Relaxed structures: Zn3Ti2Ge3

The amount of Ga in Zn3Ti2Ge3 was varied, by putting it in place of one Zn atom (next to 2 Ge, 4 Ti and 6 Zn) in cells of 24 and 16 atoms. In each cell the atoms and the lattice relaxed.

Ga substituting for Zn (next to 2 Ge, 4 Ti and 6 Zn) in Zn3Ti2Ge3 (C2/m), 11.1% Ga, relaxed in PBEsol (VASP):
{"group": "C2/m", "cell": {"a": 9.418, "b": 11.171, "c": 7.455, "beta": 112.37}, "sites": [["Ga", "2d", 0, 0.5, 0.5], ["Ge", "2b", 0, 0.5, 0], ["Ge", "4g", 0, 0.1687, 0], ["Ge", "4i", 0.2427, 0.5, 0.8576], ["Ge", "8j", 0.2383, 0.167, 0.8507], ["Ti", "4i", 0.0036, 0, 0.7735], ["Ti", "8j", 0.0031, 0.335, 0.7685], ["Zn", "4h", 0, 0.1657, 0.5], ["Zn", "4i", 0.2391, 0, 0.6102], ["Zn", "8j", 0.2474, 0.3332, 0.6133]]}

Ga substituting for Zn (next to 2 Ge, 4 Ti and 6 Zn) in Zn3Ti2Ge3 (C2/m), 16.7% Ga, relaxed in PBEsol (VASP):
16
Lattice="-4.7101 1.8599 -0.1059 4.7111 5.5824 0.1087 -1.7382 -1.8633 -6.9397" pbc="T T T"
Ge -1.741 3.712 -6.917
Ge -4.452 0.002 -6.015
Ge 0.28 1.854 -5.866
Ti -2.454 1.834 -5.358
Ti 2.257 3.744 -5.253
Zn -0.468 0.003 -4.233
Zn -0.5 3.715 -4.243
Ga -3.224 -0.002 -3.523
Zn 1.486 1.86 -3.416
Zn -1.237 1.864 -2.694
Zn -1.269 5.576 -2.704
Ti -3.994 1.835 -1.684
Ti 0.717 3.745 -1.579
Ge -2.017 3.725 -1.071
Ge 2.714 5.577 -0.922
Ge 0.004 1.867 -0.02
